Relaxed structures: RbCaH2F

In RbCaH2F, one Rb atom in 6 was replaced by K, Cs or Ba. All runs used one cell of 30 atoms, in which the atoms and the lattice relaxed.

RbCaH2F (started in P4/mmm), relaxed in PBEsol (GPAW):
{"group": "P2/m", "cell": {"a": 4.433, "b": 4.467, "c": 4.467, "beta": 90.01}, "sites": [["Ca", "1h", 0.5, 0.5, 0.5], ["F", "1f", 0, 0.5, 0.5], ["H", "1e", 0.5, 0.5, 0], ["H", "1g", 0.5, 0, 0.5], ["Rb", "1a", 0, 0, 0]]}

RbCaH2F (P4/mmm), relaxed in vdW-DF3-opt2 (Quantum ESPRESSO):
{"group": "P4/mmm", "cell": {"a": 4.465, "c": 4.46}, "sites": [["Ca", "1d", 0.5, 0.5, 0.5], ["F", "1c", 0.5, 0.5, 0], ["H", "2e", 0, 0.5, 0.5], ["Rb", "1a", 0, 0, 0]]}

K substituting for Rb in RbCaH2F (P4/mmm), 1 in 6, relaxed in r2SCAN (VASP):
{"group": "C2/m", "cell": {"a": 12.661, "b": 8.958, "c": 10.004, "beta": 108.34}, "sites": [["Ca", "4e", 0.25, 0.25, 0], ["Ca", "8j", 0.0835, 0.2497, 0.3328], ["F", "4h", 0, 0.2429, 0.5], ["F", "8j", 0.1699, 0.2576, 0.1695], ["H", "4f", 0.25, 0.25, 0.5], ["H", "4i", 0.0797, 0.5, 0.336], ["H", "4i", 0.0845, 0, 0.3248], ["H", "4i", 0.2464, 0, 0.0059], ["H", "8j", 0.0812, 0.2473, 0.8375], ["K", "2a", 0, 0, 0], ["Rb", "2b", 0, 0.5, 0], ["Rb", "4i", 0.1665, 0, 0.6681], ["Rb", "4i", 0.1671, 0.5, 0.667]]}

K substituting for Rb in RbCaH2F (P4/mmm), 1 in 6, relaxed in PBEsol (GPAW):
{"group": "C2/m", "cell": {"a": 12.568, "b": 8.917, "c": 9.913, "beta": 108.08}, "sites": [["Ca", "4e", 0.25, 0.25, 0], ["Ca", "8j", 0.0834, 0.2497, 0.3329], ["F", "4h", 0, 0.2466, 0.5], ["F", "8j", 0.1685, 0.2525, 0.1683], ["H", "4f", 0.25, 0.25, 0.5], ["H", "4i", 0.0812, 0.5, 0.3335], ["H", "4i", 0.0832, 0, 0.3281], ["H", "4i", 0.2482, 0, 0.0025], ["H", "8j", 0.082, 0.2476, 0.8362], ["K", "2a", 0, 0, 0], ["Rb", "2b", 0, 0.5, 0], ["Rb", "4i", 0.1665, 0, 0.6678], ["Rb", "4i", 0.1672, 0.5, 0.6671]]}

Cs substituting for Rb in RbCaH2F (P4/mmm), 1 in 6, relaxed in r2SCAN (VASP):
{"group": "C2/m", "cell": {"a": 12.724, "b": 9.008, "c": 10.049, "beta": 108.3}, "sites": [["Ca", "4e", 0.25, 0.25, 0], ["Ca", "8j", 0.0836, 0.2507, 0.3343], ["Cs", "2a", 0, 0, 0], ["F", "4h", 0, 0.2541, 0.5], ["F", "8j", 0.1675, 0.2513, 0.1677], ["H", "4f", 0.25, 0.25, 0.5], ["H", "4i", 0.0837, 0, 0.3389], ["H", "4i", 0.085, 0.5, 0.3339], ["H", "4i", 0.2478, 0.5, 0.0011], ["H", "8j", 0.0842, 0.2532, 0.8311], ["Rb", "2b", 0, 0.5, 0], ["Rb", "4i", 0.1655, 0.5, 0.6658], ["Rb", "4i", 0.1677, 0, 0.6664]]}

Cs substituting for Rb in RbCaH2F (P4/mmm), 1 in 6, relaxed in PBEsol (GPAW):
{"group": "C2/m", "cell": {"a": 12.62, "b": 8.96, "c": 9.947, "beta": 107.99}, "sites": [["Ca", "4e", 0.25, 0.25, 0], ["Ca", "8j", 0.0835, 0.2505, 0.3341], ["Cs", "2a", 0, 0, 0], ["F", "4h", 0, 0.2534, 0.5], ["F", "8j", 0.167, 0.2511, 0.1673], ["H", "4f", 0.25, 0.25, 0.5], ["H", "4i", 0.0839, 0, 0.3384], ["H", "4i", 0.085, 0.5, 0.3342], ["H", "4i", 0.2481, 0.5, 0.001], ["H", "8j", 0.0842, 0.253, 0.8311], ["Rb", "2b", 0, 0.5, 0], ["Rb", "4i", 0.1656, 0.5, 0.6658], ["Rb", "4i", 0.1676, 0, 0.6661]]}

Cs substituting for Rb in RbCaH2F (P4/mmm), 1 in 6, relaxed in vdW-DF3-opt2 (Quantum ESPRESSO):
{"group": "C2/m", "cell": {"a": 12.657, "b": 8.96, "c": 9.997, "beta": 108.31}, "sites": [["Ca", "4e", 0.25, 0.25, 0], ["Ca", "8j", 0.0836, 0.2507, 0.3343], ["Cs", "2a", 0, 0, 0], ["F", "4h", 0, 0.2544, 0.5], ["F", "8j", 0.1675, 0.2507, 0.1677], ["H", "4f", 0.25, 0.25, 0.5], ["H", "4i", 0.0835, 0, 0.339], ["H", "4i", 0.0852, 0.5, 0.3335], ["H", "4i", 0.2478, 0.5, 0.0015], ["H", "8j", 0.0842, 0.2533, 0.8312], ["Rb", "2b", 0, 0.5, 0], ["Rb", "4i", 0.1659, 0.5, 0.666], ["Rb", "4i", 0.1674, 0, 0.6663]]}

Ba substituting for Rb in RbCaH2F (P4/mmm), 1 in 6, spin-polarized, relaxed in r2SCAN (VASP):
{"group": "C2/m", "cell": {"a": 12.669, "b": 8.961, "c": 9.993, "beta": 108.29}, "sites": [["Ba", "2a", 0, 0, 0], ["Ca", "4e", 0.25, 0.25, 0], ["Ca", "8j", 0.0832, 0.2501, 0.3325], ["F", "4h", 0, 0.257, 0.5], ["F", "8j", 0.1554, 0.2158, 0.1545], ["H", "4f", 0.25, 0.25, 0.5], ["H", "4i", 0.0765, 0, 0.3272], ["H", "4i", 0.0897, 0.5, 0.3201], ["H", "4i", 0.2499, 0.5, 0.0138], ["H", "8j", 0.0808, 0.2333, 0.8396], ["Rb", "2b", 0, 0.5, 0], ["Rb", "4i", 0.1602, 0, 0.6601], ["Rb", "4i", 0.1677, 0.5, 0.664]]}

Ba substituting for Rb in RbCaH2F (P4/mmm), 1 in 6, spin-polarized, relaxed in PBEsol (GPAW):
{"group": "C2/m", "cell": {"a": 12.552, "b": 8.905, "c": 9.908, "beta": 108.27}, "sites": [["Ba", "2a", 0, 0, 0], ["Ca", "4e", 0.25, 0.25, 0], ["Ca", "8j", 0.0825, 0.2498, 0.3325], ["F", "4h", 0, 0.2423, 0.5], ["F", "8j", 0.1548, 0.2295, 0.1542], ["H", "4f", 0.25, 0.25, 0.5], ["H", "4i", 0.0773, 0, 0.3126], ["H", "4i", 0.0839, 0.5, 0.3272], ["H", "4i", 0.241, 0, 0.9929], ["H", "8j", 0.0811, 0.2294, 0.8395], ["Rb", "2b", 0, 0.5, 0], ["Rb", "4i", 0.1615, 0, 0.6635], ["Rb", "4i", 0.1693, 0.5, 0.6645]]}
